Relaxed structures: Ni2CuSn

In Ni2CuSn, a fraction x of the Ni atoms was replaced by Pd. Every composition used one cell of 16 atoms with 8 of these sites, and the atoms and the lattice relaxed.

Ni2CuSn (Fm-3m), relaxed in r2SCAN (VASP):
{"group": "Fm-3m", "cell": {"a": 5.922}, "sites": [["Cu", "4a", 0, 0, 0], ["Ni", "8c", 0.25, 0.25, 0.25], ["Sn", "4b", 0, 0, 0.5]]}

Ni3PdCu2Sn2 (Pn-3m), unstable to distortion according to a learned potential, relaxed in PBEsol (VASP):
{"group": "Pn-3m", "origin": 2, "cell": {"a": 6.0}, "sites": [["Cu", "4b", 0, 0, 0], ["Ni", "6d", 0.25, 0.25, 0.75], ["Pd", "2a", 0.25, 0.25, 0.25], ["Sn", "4c", 0, 0, 0.5]]}

NiPdCuSn (F-43m), relaxed in r2SCAN (VASP):
{"group": "F-43m", "cell": {"a": 6.119}, "sites": [["Cu", "4a", 0, 0, 0], ["Ni", "4d", 0.25, 0.25, 0.75], ["Pd", "4c", 0.25, 0.25, 0.25], ["Sn", "4b", 0, 0, 0.5]]}

NiPdCuSn (F-43m), relaxed in PBEsol (VASP):
{"group": "F-43m", "cell": {"a": 6.085}, "sites": [["Cu", "4a", 0, 0, 0], ["Ni", "4d", 0.25, 0.25, 0.75], ["Pd", "4c", 0.25, 0.25, 0.25], ["Sn", "4b", 0, 0, 0.5]]}

NiPd7Cu4Sn4 (P-43m), unstable to distortion according to a learned potential, relaxed in PBEsol (VASP):
{"group": "P-43m", "cell": {"a": 6.196}, "sites": [["Cu", "4e", 0.2445, 0.2445, 0.2445], ["Ni", "1a", 0, 0, 0], ["Pd", "1b", 0.5, 0.5, 0.5], ["Pd", "3c", 0, 0.5, 0.5], ["Pd", "3d", 0, 0, 0.5], ["Sn", "4e", 0.2449, 0.2449, 0.7551]]}

Pd2CuSn (Fm-3m), relaxed in r2SCAN (VASP):
{"group": "Fm-3m", "cell": {"a": 6.275}, "sites": [["Cu", "4a", 0, 0, 0], ["Pd", "8c", 0.25, 0.25, 0.25], ["Sn", "4b", 0, 0, 0.5]]}

Pd2CuSn (Fm-3m), relaxed in PBEsol (VASP):
{"group": "Fm-3m", "cell": {"a": 6.232}, "sites": [["Cu", "4a", 0, 0, 0], ["Pd", "8c", 0.25, 0.25, 0.25], ["Sn", "4b", 0, 0, 0.5]]}
